Cubic GdAl12Pb16 from first principles

The starting structure is that of Mg16NdAl12 (I-43m), with Nd replaced by Gd, and Mg replaced by Pb.

Method
VASP relaxed the atoms and the lattice in PBE+U, with PBE PAW potentials (Al, Gd, Pb_d), a 520 eV cutoff, Gaussian smearing of 0.1 eV, U = 6 eV on Gd f and 3×3×3 k-points along the computed cell's own vectors. The spins are collinear and spin–orbit coupling is left out, so no moment has an orbital part. An atom's moment is the part within a sphere round it, so the atoms' moments needn't add up to the cell's.

Computing times, on virtual CPUs of a shared Intel Xeon server
Method | k-points | Work | Runs | Total CPU time
PBE+U (VASP) | 3×3×3 | 1 cell of 29 atoms, relaxed | 3 | 98 min
A total includes any relaxation, mostly from another method's geometry, and further runs for band edges, spin states, other properties or references, whose cells and meshes can differ.

The PBE+U formation energy is against the pure elements, each relaxed by the same method, and has no fitted corrections. In a test on known compounds, such values lay typically 0.05 eV per atom from measured enthalpies, and over 0.18 in one case of ten.

Structure
The crystal is cubic, I-43m (No. 217), with a = 11.523 Å. These and the sites are of the conventional cell, and the computed one has 29 atoms.

Element | Site | Position | Spin moment in PBE+U (μB)
Al | 24g | 0.0854, 0.0854, 0.2591 | 0.00
Gd | 2a | 0, 0, 0 | 6.98
Pb | 8c | 0.3296, 0.3296, 0.3296 | 0.00
Pb | 24g | 0.0369, 0.3509, 0.3509 | 0.00

Results
Property | Method and value
Net spin moment of the 29-atom cell | PBE+U gives 7.57 μB
Formation energy | PBE+U gives 0.115 eV/atom
Volume | PBE+U gives 26.38 Å³ per atom

In PBE+U the state given has parallel spins, and no gap or one of under 0.1 eV. Its spins started with sizes of 7 μB on Gd. The crystal was relaxed from a start with parallel spins. No other order was tried, so the true one is left open. The relaxation kept the symmetry of the atoms and their starting spins. Any distortions of under 0.02 Å were then averaged out.

As the formation energy is positive, the crystal is unstable against its elements in this method.